Relaxed structures: Mg2SnSiN4

In Mg2SnSiN4, one N atom in 16 was replaced by O or S. All runs used one cell of 32 atoms, in which the atoms and the lattice relaxed.

O substituting for N in Mg2SnSiN4 (I-4), 1 in 16, relaxed in LDA (VASP):
32
Lattice="4.6685 4.6389 -0.0183 -4.681 4.6513 0.0406 4.619 0.0147 8.8327" pbc="T T T"
Mg -4.663 4.644 0.05
N -1.235 5.944 0.939
N 1.334 3.308 1.01
N 3.369 5.915 0.994
N 1.322 7.953 0.973
Mg -0.014 2.315 2.215
Sn -2.325 4.679 2.185
Sn 2.301 4.662 2.208
Mg -0.008 6.99 2.223
N -1.04 3.614 3.429
N 3.622 3.656 3.415
N 1.001 5.671 3.436
O 0.833 1.138 3.631
Mg 2.298 2.347 4.432
Si -0.031 4.649 4.428
Mg 2.282 6.997 4.425
Si 4.554 4.661 4.492
N 3.612 1.03 5.37
N 0.98 3.629 5.444
N 5.644 3.648 5.396
N 3.542 5.676 5.477
Sn 4.633 2.32 6.611
Mg 6.977 4.658 6.589
Mg 2.265 4.645 6.687
Sn 4.615 6.979 6.652
N 3.337 3.328 7.841
N 5.951 5.937 7.808
N 3.309 8.02 7.844
N 1.248 5.966 7.874
Si 2.301 2.313 8.834
Mg 4.658 4.632 8.812
Si 2.303 6.981 8.846

S substituting for N in Mg2SnSiN4 (I-4), 1 in 16, relaxed in LDA (VASP):
32
Lattice="4.748 4.7537 -0.0187 -4.7189 4.7243 -0.017 4.7318 -0.019 8.8785" pbc="T T T"
Mg 4.707 4.732 -0.001
N 1.366 3.485 0.93
N 3.353 6.049 0.947
N -1.238 6.164 0.903
N 1.283 8.105 0.908
Sn -2.061 4.541 1.922
Mg -0.114 2.541 1.963
Sn 2.364 4.742 2.206
Mg 0.024 7.11 2.212
S 1.116 1.079 3.355
N 3.67 3.697 3.445
N 1.044 5.743 3.436
N -1.011 3.627 3.534
Mg 2.37 7.079 4.436
Si 0.028 4.702 4.458
Mg 2.53 2.498 4.636
Si 4.59 4.59 4.598
N 3.739 1.027 5.475
N 5.728 3.635 5.484
N 1.069 3.705 5.487
N 3.662 5.738 5.497
Mg 7.114 4.728 6.591
Sn 4.738 7.124 6.613
Sn 4.741 2.31 6.737
Mg 2.351 4.726 6.751
N 6.078 6.067 7.761
N 3.406 8.145 7.788
N 3.408 3.366 7.9
N 1.335 6.051 7.939
Mg 4.788 4.776 8.787
Si 7.07 7.065 8.812
Si 7.13 2.41 8.852
